SnPt3S4Se4 (P2/m)

The starting structure is that of PtSe2 (P-3m1), with 1/4 of the Pt replaced by Sn and 1/2 of the Se replaced by S in one ordered arrangement.

We optimised the atoms and lattice with plane-wave rVV10 in VASP, keeping the symmetry.

Computing times, on virtual CPUs of a shared Intel Xeon (Granite Rapids) server
Method | k-points | One run
rVV10 (VASP) | 4×7×3 | not given
r2SCAN (VASP) | 4×7×3 | not given
PBE0 (our DFT code) | 2×4×2 | 4.7 min on 2 CPUs
One run is the wall time to compute the 12-atom cell from scratch, at fixed geometry with those k-points, plus any analysis of its bands, orbitals and charges, which differs between methods.

The formation energy's elemental references include the S8 molecule. The geometry comes from the rVV10 functional, which tends to make lattice constants too large, by up to about 3%.

The crystal is monoclinic (P2/m). Its primitive cell in extended XYZ format, in Å:
12
Lattice="6.4825 0 0.0211 0 -3.7445 0 -0.0327 0 -10.7362" pbc="T T T"
S 5.387 -1.872 -6.542
S 1.062 -1.872 -4.173
S 2.15 0 -6.546
S 4.299 0 -4.169
Se 1.169 -1.872 -9.159
Se 5.28 -1.872 -1.556
Se 4.173 0 -9.262
Se 2.277 0 -1.453
Sn 0 0 0
Pt -0.016 0 -5.368
Pt 3.241 -1.872 0.011
Pt 3.225 -1.872 -5.358

Sn has 6 Se at 2.70 to 2.73 Å.

Property | rVV10
Formation energy (eV/atom) | −0.381

At 0 K, rVV10 in our DFT code finds no imaginary vibration at the zone centre.